Relaxed structures: MgO

One point defect at a time was put into MgO: Mg vacancy; Cu interstitial. The perfect cell has 36 atoms. Its lattice was held, and the atoms relaxed.

A neutral Cu interstitial in MgO (P63mc), 36-atom cell, relaxed in PBEsol (VASP):
37
Lattice="0 5.7178 5.0142 -4.9518 2.8589 -5.0142 -4.9518 -2.8589 5.0142" pbc="T T T"
O -6.576 2.015 -3.158
O -3.312 1.927 -3.004
Cu -6.067 3.005 -1.515
O -8.236 0.92 -0.54
O -5.086 0.936 -0.542
O -1.694 1.033 -0.47
O -3.349 3.901 -0.488
O -4.957 6.644 -0.528
Mg -3.5 2.002 -0.203
O -6.607 3.7 0.135
Mg -4.958 4.803 0.131
Mg -6.698 1.685 0.344
Mg -1.72 1.184 1.554
O -9.879 2.005 1.777
O -3.423 1.998 1.786
O -4.922 -0.919 2.03
O -1.648 4.796 2.016
O -8.272 4.828 2.079
O -4.929 4.793 2.096
O -6.652 1.81 2.253
Mg -4.905 0.991 2.536
Mg -6.612 3.801 2.454
Mg -3.298 3.818 2.486
Mg -4.959 6.666 2.457
Mg -8.397 0.977 2.56
O -4.893 1.036 4.488
O -6.601 3.829 4.511
O -3.295 3.788 4.482
Mg -4.846 -0.864 4.807
Mg -1.649 4.74 4.841
Mg -6.594 1.925 4.958
Mg -8.261 4.741 4.98
Mg -4.947 4.744 4.991
Mg -3.286 1.928 5.112
Mg -4.946 0.971 7.501
Mg -6.598 3.854 7.481
Mg -3.246 3.862 7.511
